Relaxed structures: Gd2CoGa4Al4

Shear strain was applied to Gd2CoGa4Al4 between [110] and [001]. The strain is the decrease of the right angle between them, in hundredths of a radian. Indices refer to the conventional cell of the ordered crystal (P4/mmm). Only the atoms relaxed in the strained cells.

Gd2CoGa4Al4 (P4/mmm), +1.2% shear strain between [110] and [001], spin-polarized, relaxed in PBE (VASP):
{"group": "C2/m", "cell": {"a": 6.018, "b": 6.018, "c": 11.155, "beta": 90.69}, "sites": [["Al", "4f", 0.25, 0.25, 0.5], ["Al", "4i", 0.0001, 0.5, 0.3132], ["Co", "2a", 0, 0, 0], ["Ga", "8j", 0.2498, 0.2502, 0.1161], ["Gd", "4i", 0.0001, 0, 0.3021]]}

Gd2CoGa4Al4 (P4/mmm), +2.4% shear strain between [110] and [001], spin-polarized, relaxed in PBE (VASP):
{"group": "C2/m", "cell": {"a": 6.018, "b": 6.018, "c": 11.155, "beta": 91.38}, "sites": [["Al", "4f", 0.25, 0.25, 0.5], ["Al", "4i", 0.0002, 0.5, 0.3132], ["Co", "2a", 0, 0, 0], ["Ga", "8j", 0.2495, 0.2503, 0.1161], ["Gd", "4i", 0.0002, 0, 0.3021]]}

Gd2CoGa4Al4 (P4/mmm), +3.6% shear strain between [110] and [001], spin-polarized, relaxed in PBE (VASP):
{"group": "C2/m", "cell": {"a": 6.019, "b": 6.018, "c": 11.156, "beta": 92.06}, "sites": [["Al", "4f", 0.25, 0.25, 0.5], ["Al", "4i", 0.0003, 0.5, 0.3133], ["Co", "2a", 0, 0, 0], ["Ga", "8j", 0.2493, 0.2504, 0.1161], ["Gd", "4i", 0.0004, 0, 0.3021]]}
